Relaxed structures: BN

One point defect at a time was put into BN: B vacancy; N vacancy. The perfect cell has 32 atoms. Its lattice was held, and the atoms relaxed.

A neutral B vacancy in BN (R3m), 32-atom cell, spin-polarized, relaxed in rev-vdW-DF2 (VASP):
{"group": "R3m", "cell": {"a": 10.042, "c": 9.713}, "sites": [["B", "9b", 0.0831, 0.1663, 0.6683], ["B", "9b", 0.1667, 0.0833, 0.3329], ["B", "9b", 0.1667, 0.3335, 0.3334], ["B", "18c", 0.0846, 0.4171, 0.6658], ["N", "3a", 0, 0, 0.3344], ["N", "9b", 0.0012, 0.5006, 0.3327], ["N", "9b", 0.0873, 0.1746, 0.9969], ["N", "9b", 0.1667, 0.0834, 0.6669], ["N", "18c", 0.0003, 0.2499, 0.3328]]}

A neutral N vacancy in BN (R3m), 32-atom cell, spin-polarized, relaxed in rev-vdW-DF2 (VASP):
{"group": "R3m", "cell": {"a": 10.042, "c": 9.713}, "sites": [["B", "3a", 0, 0, 0.7542], ["B", "9b", 0.0833, 0.1667, 0.4158], ["B", "9b", 0.1553, 0.0776, 0.0822], ["B", "9b", 0.1668, 0.3336, 0.0825], ["B", "18c", 0.002, 0.2524, 0.75], ["N", "9b", 0.084, 0.1679, 0.7506], ["N", "9b", 0.1667, 0.3334, 0.4161], ["N", "9b", 0.167, 0.0835, 0.4162], ["N", "18c", 0.0009, 0.2453, 0.0819]]}
